Crystal record: Be2HgZn3O6 (P3m1)

This crystal was derived from Mg2HgZn3Te6 (P3m1; itself made from ZnTe by substitution) by replacing Te by O, then replacing Mg by Be.

Method
Structure relaxed by r2SCAN in our DFT code. Relaxed separately: the hybrid HSE06 (VASP) and PBEsol (our DFT code).

Computing times, on virtual CPUs of a shared AMD EPYC server
Method | k-points | One run
r2SCAN (our DFT code) | 10×10×2 | 37 s on 1 CPU
PBEsol (our DFT code) | 10×10×2 | 28 s on 1 CPU
MS2 (VASP) | 10×10×2 | not given
TM (VASP) | 10×10×2 | not given
CAM-B3LYP (VASP) | 5×5×1 | not given
HSE06 (VASP) | 5×5×1 | not given
One run is the wall time to compute the 12-atom cell from scratch, at fixed geometry with those k-points, plus any analysis of its bands, orbitals and charges, which differs between methods. Semilocal runs correct the energies, forces and stresses of HSE06 (VASP) for a coarse k-mesh, and a single run's time leaves them out.

A machine-learned potential finds that this structure, once disturbed, distorts and gains at least 63 meV per atom. Spin-orbit coupling is left out of the properties listed below, though the crystal holds Hg. The HSE06 k-mesh is coarse, which can put its gap about 0.1 eV off.

Properties
Property | Method and value
Band gap (eV) | r2SCAN gives 0.18, HSE06 gives 1.19, PBEsol gives 0.00
Formation energy (eV/atom) | r2SCAN gives −1.665, HSE06 gives −1.561, PBEsol gives −1.543
Volume per atom (Å³) | r2SCAN gives 10.74, HSE06 gives 10.90, PBEsol gives 10.68
Bulk modulus (GPa) | PBEsol gives 145

The r2SCAN gap is so narrow that the bands may be crossed or inverted. CAM-B3LYP typically makes a semiconductor's gap 2.5 eV too wide. The hybrid CAM-B3LYP in the program VASP disagrees on the band gap, giving 4.06 eV.

Stability
At 0 K, r2SCAN finds no imaginary vibration at the zone centre, though the machine-learned potential MACE-MPA-0 finds it unstable, with imaginary vibration in a supercell of 48 atoms (down to 60i cm⁻¹).

Structure
The crystal is trigonal (P3m1). Its primitive cell in fractional coordinates:
a, b, c = 3.05, 3.05, 15.997 Å; α, β, γ = 90°, 90°, 120°
Be 0 0 0.7769
Be 0.6667 0.3333 0.0813
Zn 0.3333 0.6667 0.9274
Zn 0.3333 0.6667 0.4032
Zn 0 0 0.231
O 0 0 0.8754
O 0.6667 0.3333 0.7466
O 0.3333 0.6667 0.5214
O 0 0 0.3508
O 0.6667 0.3333 0.1792
O 0.3333 0.6667 0.0483
Hg 0.6667 0.3333 0.6084